Relaxed structures: FeSb2

Biaxial strain was applied to FeSb2 in the (010) plane. Positive strain is tensile. The atoms and the rest of the lattice relaxed, so that the only stress is the imposed one.

FeSb2 (Pnnm), -0.75% biaxial strain in the (010) plane, relaxed in PBEsol (VASP):
{"group": "Pnnm", "cell": {"a": 5.732, "b": 6.447, "c": 3.095}, "sites": [["Fe", "2a", 0, 0, 0], ["Sb", "4g", 0.1903, 0.3527, 0]]}

FeSb2 (Pnnm), -1.5% biaxial strain in the (010) plane, relaxed in PBEsol (VASP):
{"group": "Pnnm", "cell": {"a": 5.689, "b": 6.466, "c": 3.072}, "sites": [["Fe", "2a", 0, 0, 0], ["Sb", "4g", 0.1893, 0.3522, 0]]}

FeSb2 (Pnnm), -2.25% biaxial strain in the (010) plane, relaxed in PBEsol (VASP):
{"group": "Pnnm", "cell": {"a": 5.646, "b": 6.487, "c": 3.048}, "sites": [["Fe", "2a", 0, 0, 0], ["Sb", "4g", 0.1883, 0.3516, 0]]}

FeSb2 (Pnnm), -2.25% biaxial strain in the (010) plane, other dimensions held, relaxed in PBEsol (VASP):
{"group": "Pnnm", "cell": {"a": 5.646, "b": 6.428, "c": 3.048}, "sites": [["Fe", "2a", 0, 0, 0], ["Sb", "4g", 0.1888, 0.3518, 0]]}
